Trigonal MnRu4 from first principles

MnRu4 was derived from MnFe4 (R-3m; itself made from Fe by substitution) by replacing Fe by Ru.

We optimised the atoms and lattice with plane-wave PBEsol in VASP, keeping the symmetry. For comparison we relaxed it with the machine-learned potential MACE-MPA-0.

Computing times, on virtual CPUs of a shared server
Method | k-points | One run
PBEsol (VASP) | 16×16×16 | 84 s on 8 CPUs
revTPSS (VASP) | 16×16×16 | 2.6 min on 6 CPUs
MACE-MPA-0 | n/a | under 1 s on 1 CPU
One run is the wall time to compute the 5-atom cell from scratch, at fixed geometry with those k-points, plus any analysis of its bands, orbitals and charges, which differs between methods.

The density of states is a broadened average over interpolated bands, and can be 20% or more from the value at the Fermi level itself. The properties listed below are for a state with no moment on Mn. The formation energy's elemental references include antiferromagnetic fcc Mn.

The crystal is trigonal (R-3m). Its primitive cell in POSCAR format:
MnRu4
1.0
1.3193 2.285 0
-1.3193 2.285 0
0 -1.5234 10.6684
Mn Ru
1 4
Direct
0.5 0.5 0.5
0.7003 0.7003 0.1009
0.2997 0.2997 0.8991
0.8968 0.8968 0.6903
0.1032 0.1032 0.3097

At 0 K, MACE-MPA-0 finds no imaginary vibration in a supercell of 80 atoms. In PBEsol it is unstable against its elements.

Property | Method and value
Formation energy (eV/atom) | PBEsol gives 0.123, MACE-MPA-0 gives 0.119
Volume per atom (Å³) | PBEsol gives 12.86, MACE-MPA-0 gives 13.58
Bulk modulus (GPa) | MACE-MPA-0 gives 238
Density of states at E_F (states/eV per atom) | PBEsol gives 1.20

It has no band gap in PBEsol, and the states at the Fermi level are mainly Ru d and Mn d.